Crystal record: LaInBi2 (P6/mmm)

This crystal was built from LaGaBi2 (P6/mmm) by replacing Ga by In.

r2SCAN: meta-GGA DFT (VASP), gave the structure
PBEsol: plane-wave DFT (VASP), relaxed for itself
MACE-MPA-0: machine-learned potential, relaxed for itself
BEEF-vdW: plane-wave DFT (VASP), at the r2SCAN geometry

Computing times, on virtual CPUs of a shared Intel Xeon server
Method | k-points | One run
r2SCAN (VASP) | 3×3×8 | 7.6 min on 16 CPUs
PBEsol (VASP) | 3×3×8 | 3.5 min on 16 CPUs
BEEF-vdW (VASP) | 3×3×8 | 5.8 min on 12 CPUs
MACE-MPA-0 | n/a | under 1 s on 1 CPU
One run is the wall time to compute the 24-atom cell from scratch, at fixed geometry with those k-points, plus any analysis of its bands, orbitals and charges, which differs between methods.

A machine-learned potential finds that this structure, once disturbed, distorts and gains at least 7 meV per atom. BEEF-vdW is a GGA with nonlocal correlation for dispersion forces, fitted with surface chemistry in mind. The density of states is a broadened average over interpolated bands, and can be 20% or more from the value at the Fermi level itself.

The crystal is hexagonal, P6/mmm (No. 191), with a = 14.175 Å, c = 4.467 Å. Its sites are In 6j (0, 0.1933, 0); La 6l (0.2296, 0.4592, 0); Bi 1b (0, 0, 1/2), 2d (1/3, 2/3, 1/2), 3f (0, 1/2, 0), 6k (0, 0.3386, 1/2).

Formation energy (eV/atom): r2SCAN gives −0.661, PBEsol gives −0.546, MACE-MPA-0 gives −0.496
Volume per atom (Å³): r2SCAN gives 32.39, PBEsol gives 31.20, MACE-MPA-0 gives 33.35
Bulk modulus (GPa): MACE-MPA-0 gives 45
Density of states within 0.4 eV of E_F (states/eV per atom): r2SCAN gives 0.25, PBEsol gives 0.29, BEEF-vdW gives 0.31

It has no band gap in r2SCAN. With 4×4×10 k-points in place of 3×3×8, r2SCAN gives a density of states within 0.4 eV of E_F of 0.27 states/eV per atom. PBEsol in the program GPAW has no result, as it didn't converge within the allowed steps.

At 0 K, MACE-MPA-0 finds a vibration that is very soft or unstable.